Relaxed structures: Ca2Ge

In strained Ca2Ge, one Ca atom in 16 was replaced by Na, K or La. All runs used one cell of 24 atoms, in which the atoms and the lattice normal to the strained plane relaxed.

Na substituting for Ca in Ca2Ge (I4/mmm), under +1.5% of biaxial strain in the (001) plane, 1 in 16, spin-polarized, relaxed in PBE (GPAW):
{"group": "I-4m2", "cell": {"a": 10.348, "c": 14.31}, "sites": [["Ca", "2b", 0, 0, 0.5], ["Ca", "2c", 0, 0.5, 0.25], ["Ca", "2d", 0, 0.5, 0.75], ["Ca", "4e", 0, 0, 0.2444], ["Ca", "4f", 0, 0.5, 0.0001], ["Ca", "8g", 0.2461, 0.2461, 0], ["Ca", "8h", 0.249, 0.251, 0.25], ["Ge", "8i", 0, 0.25, 0.3748], ["Ge", "8i", 0, 0.2545, 0.8728], ["Na", "2a", 0, 0, 0]]}

K substituting for Ca in Ca2Ge (I4/mmm), under +1.5% of biaxial strain in the (001) plane, 1 in 16, spin-polarized, relaxed in PBE (GPAW):
{"group": "I-4m2", "cell": {"a": 10.348, "c": 14.452}, "sites": [["Ca", "2b", 0, 0, 0.5], ["Ca", "2c", 0, 0.5, 0.25], ["Ca", "2d", 0, 0.5, 0.75], ["Ca", "4e", 0, 0, 0.2488], ["Ca", "4f", 0, 0.5, 0.5009], ["Ca", "8g", 0.2496, 0.2496, 0], ["Ca", "8h", 0.2497, 0.2503, 0.75], ["Ge", "8i", 0, 0.25, 0.375], ["Ge", "8i", 0, 0.2587, 0.8704], ["K", "2a", 0, 0, 0]]}

La substituting for Ca in Ca2Ge (I4/mmm), under +1.5% of biaxial strain in the (001) plane, 1 in 16, spin-polarized, relaxed in PBE (GPAW):
{"group": "I-4m2", "cell": {"a": 10.348, "c": 14.386}, "sites": [["Ca", "2b", 0, 0, 0.5], ["Ca", "2c", 0, 0.5, 0.25], ["Ca", "2d", 0, 0.5, 0.75], ["Ca", "4e", 0, 0, 0.2549], ["Ca", "4f", 0, 0.5, 0.0009], ["Ca", "8g", 0.245, 0.245, 0.5], ["Ca", "8h", 0.249, 0.251, 0.25], ["Ge", "8i", 0, 0.2481, 0.8761], ["Ge", "8i", 0, 0.25, 0.3749], ["La", "2a", 0, 0, 0]]}
